Computed properties of Pb2ScNbO6 (C2/m)

This crystal was modelled from Sr2LaNbO6 (C2/m) by replacing Sr by Pb, then replacing La by Sc.

r2SCAN: meta-GGA DFT (VASP), gave the structure
HSE06: hybrid DFT (VASP), relaxed for itself
PBEsol: plane-wave DFT (VASP), relaxed for itself

Computing times, on virtual CPUs of a shared Intel Xeon server
Method | k-points | One run
r2SCAN (VASP) | 5×5×5 | 3.9 min on 2 CPUs
PBEsol (VASP) | 5×5×5 | 3 min on 1 CPU
mBJ (VASP) | 5×5×5 | 12 min on 1 CPU
LMBJ (VASP) | 5×5×5 | 11 min on 2 CPUs
HSE06 (VASP) | 2×2×2 | 5.2 min on 4 CPUs
M06-SX (VASP) | 3×3×3 | 5.8 min on 16 CPUs
One run is the wall time to compute the 10-atom cell from scratch, at fixed geometry with those k-points, plus any analysis of its bands, orbitals and charges, which differs between methods. Semilocal runs correct the energies, forces and stresses of HSE06 (VASP) for a coarse k-mesh, and a single run's time leaves them out.

A machine-learned potential finds that this structure, once disturbed, distorts and gains at least 8 meV per atom. Spin-orbit coupling is left out of the properties listed below, though the crystal holds Pb. Optical values are for the mean permittivity over polarisations, from direct transitions, broadened by 0.1 eV or more, and lack excitons, local fields and phonons. They have a k-mesh of their own (8×8×8), which can leave them a few per cent off. For HSE06 they come from its own bands, often on a coarser mesh. The onset of absorption is not the band gap. In tests on known crystals, it was typically 23% too low in PBEsol and 8% too low in r2SCAN, but 9% too high with the hybrid HSE06. In tests on transparent crystals, the index at 589 nm was typically 11% too high in PBEsol and 6% too high in r2SCAN, and 3 or 4% off with the hybrid HSE06. The HSE06 k-mesh is coarse, which can put its gap about 0.1 eV off.

data_Pb2ScNbO6
_symmetry_space_group_name_H-M 'C2/m'
_symmetry_Int_Tables_number 12
_cell_length_a 9.9
_cell_length_b 5.743
_cell_length_c 5.787
_cell_angle_alpha 90
_cell_angle_beta 125.48
_cell_angle_gamma 90
loop_
_atom_site_label
_atom_site_fract_x
_atom_site_fract_y
_atom_site_fract_z
O1 0.2581 0 0.195
O2 0.0369 0.2555 0.2954
Pb1 0.2489 0 0.7361
Nb1 0 0.5 0.5
Sc1 0 0 0

Sc has 6 O at 2.11 to 2.12 Å; Nb has 6 O at 1.99 to 2.00 Å; Pb has 5 O at 2.60 to 2.64 Å.

At 0 K, the machine-learned potential MACE-MPA-0 finds it unstable, with imaginary vibration at the zone centre (down to 55i cm⁻¹).

Property | r2SCAN | HSE06 | PBEsol
Band gap (eV) | 2.73 | 3.41 | 2.23
Formation energy (eV/atom) | −2.564 | −2.399 | −2.401
Volume per atom (Å³) | 13.40 | 13.28 | 13.18
Onset of strong absorption (10 per μm), in eV | 3.67 | 4.40 | 3.19
Reflectance at 589 nm (%) | 20.9 | 17.2 | 24.8
Refractive index at 589 nm | 2.69 | 2.42 | 2.98

In r2SCAN the gap is indirect; the valence edge is mainly O p and Pb s.

A sample of this composition has been made, with a cell that fits Pm-3m (Caranoni et al., 1993).